Relaxed structures: Sr2MnTeO6

In Sr2MnTeO6, every Te atom was replaced by S, Se or W. Each began in the structure of Sr2MnTeO6, and the atoms and the lattice relaxed within its symmetry.

Sr2MnTeO6 (I4/m), spin-polarized, not the ground state, relaxed in HSE06:
{"group": "I4/m", "cell": {"a": 5.645, "c": 8.142}, "sites": [["Mn", "2a", 0, 0, 0], ["O", "4e", 0, 0, 0.2642], ["O", "8h", 0.188, 0.7172, 0.5], ["Sr", "4d", 0, 0.5, 0.25], ["Te", "2b", 0, 0, 0.5]]}

Sr2MnSO6 (Fm-3m), spin-polarized, not the ground state, relaxed in PBEsol:
{"group": "Fm-3m", "cell": {"a": 7.591}, "sites": [["Mn", "4a", 0, 0, 0], ["O", "24e", 0, 0, 0.2762], ["S", "4b", 0, 0, 0.5], ["Sr", "8c", 0.25, 0.25, 0.25]]}

Sr2MnSO6 (Fm-3m), spin-polarized, not the ground state, relaxed in HSE06:
{"group": "Fm-3m", "cell": {"a": 7.621}, "sites": [["Mn", "4a", 0, 0, 0], ["O", "24e", 0, 0, 0.2801], ["S", "4b", 0, 0, 0.5], ["Sr", "8c", 0.25, 0.25, 0.25]]}

Sr2MnSeO6 (I4/m), spin-polarized, not the ground state, relaxed in PBEsol:
{"group": "I4/m", "cell": {"a": 5.466, "c": 7.803}, "sites": [["Mn", "2a", 0, 0, 0], ["O", "4e", 0, 0, 0.2454], ["O", "8h", 0.2182, 0.2721, 0], ["Se", "2b", 0, 0, 0.5], ["Sr", "4d", 0, 0.5, 0.25]]}

Sr2MnSeO6 (I4/m), spin-polarized, not the ground state, relaxed in HSE06:
{"group": "I4/m", "cell": {"a": 5.486, "c": 7.776}, "sites": [["Mn", "2a", 0, 0, 0], ["O", "4e", 0, 0, 0.2474], ["O", "8h", 0.2338, 0.2604, 0], ["Se", "2b", 0, 0, 0.5], ["Sr", "4d", 0, 0.5, 0.25]]}

Sr2MnWO6 (I4/m), spin-polarized, not the ground state, relaxed in PBEsol:
{"group": "I4/m", "cell": {"a": 5.501, "c": 8.155}, "sites": [["Mn", "2a", 0, 0, 0], ["O", "4e", 0, 0, 0.263], ["O", "8h", 0.1974, 0.7095, 0.5], ["Sr", "4d", 0, 0.5, 0.25], ["W", "2b", 0, 0, 0.5]]}

Sr2MnWO6 (I4/m), spin-polarized, not the ground state, relaxed in HSE06:
{"group": "I4/m", "cell": {"a": 5.635, "c": 8.119}, "sites": [["Mn", "2a", 0, 0, 0], ["O", "4e", 0, 0, 0.2642], ["O", "8h", 0.1843, 0.7153, 0.5], ["Sr", "4d", 0, 0.5, 0.25], ["W", "2b", 0, 0, 0.5]]}

Sr2MnSeO6 (I4/m), held on the lattice of Sr2MnTeO6, spin-polarized, relaxed in r2SCAN:
{"group": "I4/m", "cell": {"a": 5.642, "c": 8.144}, "sites": [["Mn", "2a", 0, 0, 0], ["O", "4e", 0, 0, 0.2452], ["O", "8h", 0.2236, 0.2688, 0], ["Se", "2b", 0, 0, 0.5], ["Sr", "4d", 0, 0.5, 0.25]]}

Sr2MnSeO6 (I4/m), held on the lattice of Sr2MnTeO6, spin-polarized, relaxed in PBEsol:
{"group": "I4/m", "cell": {"a": 5.612, "c": 8.118}, "sites": [["Mn", "2a", 0, 0, 0], ["O", "4e", 0, 0, 0.2443], ["O", "8h", 0.2156, 0.274, 0], ["Se", "2b", 0, 0, 0.5], ["Sr", "4d", 0, 0.5, 0.25]]}
